Relaxed structures: ZnO

Biaxial strain was applied to ZnO in the (11-20) plane. Positive strain is tensile. The atoms and the rest of the lattice relaxed, so that the only stress is the imposed one.

ZnO (P63mc), -3% biaxial strain in the (11-20) plane, relaxed in PBE (VASP):
{"group": "Cmc2_1", "cell": {"a": 3.4, "b": 5.522, "c": 5.147}, "sites": [["O", "4a", 0, 0.3252, 0.6159], ["Zn", "4a", 0, 0.3299, 0.0038]]}

ZnO (P63mc), -1.5% biaxial strain in the (11-20) plane, relaxed in PBE (VASP):
{"group": "Cmc2_1", "cell": {"a": 3.341, "b": 5.608, "c": 5.226}, "sites": [["O", "4a", 0, 0.3297, 0.6183], ["Zn", "4a", 0, 0.3317, 0.0014]]}

ZnO (P63mc), +1.5% biaxial strain in the (11-20) plane, relaxed in PBE (VASP):
{"group": "Cmc2_1", "cell": {"a": 3.236, "b": 5.778, "c": 5.386}, "sites": [["O", "4a", 0, 0.3364, 0.1221], ["Zn", "4a", 0, 0.335, 0.4976]]}

ZnO (P63mc), +3% biaxial strain in the (11-20) plane, relaxed in PBE (VASP):
{"group": "Cmc2_1", "cell": {"a": 3.191, "b": 5.864, "c": 5.465}, "sites": [["O", "4a", 0, 0.3392, 0.1234], ["Zn", "4a", 0, 0.3362, 0.4963]]}

ZnO (P63mc), +3% biaxial strain in the (11-20) plane, other dimensions held, relaxed in PBE (VASP):
{"group": "Cmc2_1", "cell": {"a": 3.287, "b": 5.864, "c": 5.465}, "sites": [["O", "4a", 0, 0.3363, 0.1217], ["Zn", "4a", 0, 0.3345, 0.498]]}
